Crystal record: In4BP3As2 (Imm2)

In4BP3As2 was derived from In4GaP3As2 (Imm2; itself made from InP by substitution) by replacing Ga by B.

We optimised the atoms and lattice with plane-wave r2SCAN in VASP, keeping the symmetry. We then ran the hybrid HSE06 (VASP) and revTPSS (VASP) on the result. For comparison we relaxed it with PBEsol (VASP).

Computing times, on virtual CPUs of a shared Intel Xeon server
Method | k-points | One run
r2SCAN (VASP) | 6×6×6 | 2.8 min on 4 CPUs
PBEsol (VASP) | 6×6×6 | 2.6 min on 2 CPUs
revTPSS (VASP) | 6×6×6 | 12 min on 1 CPU
TASK (VASP) | 6×6×6 | 47 min on 1 CPU
HSE06 (VASP) | 4×4×4 | 11 min on 16 CPUs
One run is the wall time to compute the 10-atom cell from scratch, at fixed geometry with those k-points, plus any analysis of its bands, orbitals and charges, which differs between methods.

A machine-learned potential finds that this structure, once disturbed, distorts and gains at least 23 meV per atom. The formation energy's elemental references include orthorhombic P. Optical values are for the mean permittivity over polarisations, from direct transitions, broadened by 0.1 eV or more, and lack excitons, local fields and phonons. They have a k-mesh of their own (8×8×8), which can leave them a few per cent off. For HSE06 they come from the transitions of r2SCAN, all moved by the difference between the direct gaps, which can jump by a few tenths of an eV where that gap changes its k-point or its bands. The onset of absorption is not the band gap. In tests on known crystals, it was typically 23% too low in PBEsol and 8% too low in r2SCAN, but 9% too high with the hybrid HSE06. In tests on transparent crystals, the index at 589 nm was typically 11% too high in PBEsol and 6% too high in r2SCAN, and 3 or 4% off with the hybrid HSE06.

{"space_group": "Imm2 (No. 44)", "abc_angstrom": [4.017, 20.376, 5.708], "angles": [90, 90, 90], "sites": [["P", "4d", 0, 0.079, 0.225], ["P", "2b", 0, 0.5, 0.3311], ["B", "2a", 0, 0, 0.0255], ["As", "4d", 0, 0.3011, 0.2198], ["In", "4d", 0, 0.1878, 0.0006], ["In", "4d", 0, 0.4136, 0.0013]]}

B has 4 P at 1.97 to 2.29 Å.

Property | r2SCAN | HSE06 | PBEsol | revTPSS
Band gap (eV) | 0.37 | 0.80 | 0.00 | 0.21
Formation energy (eV/atom) | −0.200 | n/a | −0.059 | n/a
Volume per atom (Å³) | 23.36 | n/a | 22.99 | n/a
Onset of strong absorption (10 per μm), in eV | 2.02 | 2.29 | n/a | 1.79
Reflectance at 589 nm (%) | 36.6 | 33.8 | 41.7 | 41.3
Refractive index at 589 nm | 3.98 | 3.74 | 4.27 | 4.33

In r2SCAN the valence edge is mainly As p; the conduction edge is mainly B p, B s and P s.